Relaxed structures: InAlSb2

Hydrostatic pressure was applied to InAlSb2. The atoms and the lattice relaxed at each pressure.

InAlSb2 (R3m), at 0.5 GPa, relaxed in PBE (VASP):
{"group": "R3m", "cell": {"a": 4.528, "c": 22.195}, "sites": [["Al", "3a", 0, 0, 0.4996], ["In", "3a", 0, 0, 0.0006], ["Sb", "3a", 0, 0, 0.1293], ["Sb", "3a", 0, 0, 0.6205]]}

InAlSb2 (R3m), at 1.5 GPa, relaxed in PBE (VASP):
{"group": "R3m", "cell": {"a": 4.496, "c": 22.042}, "sites": [["Al", "3a", 0, 0, 0.4995], ["In", "3a", 0, 0, 0.0008], ["Sb", "3a", 0, 0, 0.1294], ["Sb", "3a", 0, 0, 0.6204]]}
